Relaxed structures: NaLi2H3

Films of NaLi2H3 with (10-10) faces were cut to different thicknesses. Each has the bulk's composition, and bare surfaces. Indices refer to the conventional cell of the ordered crystal (P-3m1). The in-plane lattice was held at the bulk's, and all atoms relaxed.

The (10-10) surface of NaLi2H3 (P-3m1), 5.3 Å film, relaxed in PBEsol (GPAW):
12
Lattice="3.0282 0 0 0 7.4326 0 0 0 17.3801" pbc="T T F"
H 1.514 4.367 6.366
Li 0 3.545 6.525
Na 1.514 0.698 7.371
H 0 2.171 7.627
H 0 6.514 7.663
Li 1.514 5.411 7.842
Li 0 2.022 9.538
H 1.514 0.919 9.717
H 1.514 5.261 9.753
Na 0 6.735 10.009
Li 1.514 3.888 10.855
H 0 3.066 11.015

The (10-10) surface of NaLi2H3 (P-3m1), 7.9 Å film, relaxed in PBEsol (GPAW):
18
Lattice="3.0282 0 0 0 7.4326 0 0 0 20.0082" pbc="T T F"
H 0 1.535 6.484
Li 0 3.299 6.458
Na 1.514 0.169 7.137
H 1.514 3.663 7.421
H 0 6.124 8.132
Li 0 2.464 8.642
Li 1.514 4.949 8.865
H 1.514 1.45 9.224
Na 0 0 10.004
H 0 3.716 10.004
H 1.514 5.983 10.784
Li 1.514 2.483 11.143
Li 0 4.968 11.367
H 0 1.309 11.876
H 1.514 3.77 12.587
Na 1.514 7.264 12.871
H 0 5.898 13.524
Li 0 4.134 13.55

The (10-10) surface of NaLi2H3 (P-3m1), 10.5 Å film, relaxed in PBEsol (GPAW):
24
Lattice="3.0282 0 0 0 7.4326 0 0 0 22.6363" pbc="T T F"
H 0 1.541 6.509
Li 0 3.319 6.467
Na 1.514 0.149 7.133
H 1.514 3.665 7.43
H 0 6.106 8.124
Li 0 2.442 8.613
Li 1.514 4.919 8.927
H 1.514 1.433 9.214
H 0 3.73 10.007
Na 0 7.368 9.974
H 1.514 5.969 10.871
Li 1.514 2.575 10.992
Li 0 4.858 11.644
H 0 1.463 11.765
H 1.514 3.702 12.629
Na 1.514 0.065 12.662
H 0 6 13.423
Li 0 2.514 13.709
Li 1.514 4.991 14.023
H 1.514 1.326 14.513
H 0 3.767 15.206
Na 0 7.284 15.504
H 1.514 5.892 16.128
Li 1.514 4.114 16.169

The (10-10) surface of NaLi2H3 (P-3m1), 13.1 Å film, relaxed in PBEsol (GPAW):
30
Lattice="3.0282 0 0 0 7.4326 0 0 0 25.2644" pbc="T T F"
Na 1.514 1.066 6.514
H 0 2.715 6.553
Li 0 4.897 7
H 0 6.838 7.048
H 1.514 4.386 8.018
Li 0 2.823 8.414
H 1.514 1.665 9.085
Na 0 7.358 9.343
Li 1.514 4.64 9.715
H 0 3.719 10.289
H 1.514 6.091 10.77
Li 1.514 2.404 10.954
H 0 1.436 11.768
Li 0 4.876 11.885
Na 1.514 0 12.632
H 1.514 3.716 12.632
Li 0 2.557 13.379
H 0 5.997 13.497
Li 1.514 5.028 14.31
H 1.514 1.341 14.495
H 0 3.714 14.975
Li 1.514 2.793 15.55
Na 0 0.075 15.922
H 1.514 5.768 16.18
Li 0 4.609 16.851
H 1.514 3.047 17.246
H 0 0.595 18.217
Li 0 2.536 18.265
H 0 4.717 18.711
Na 1.514 6.367 18.751
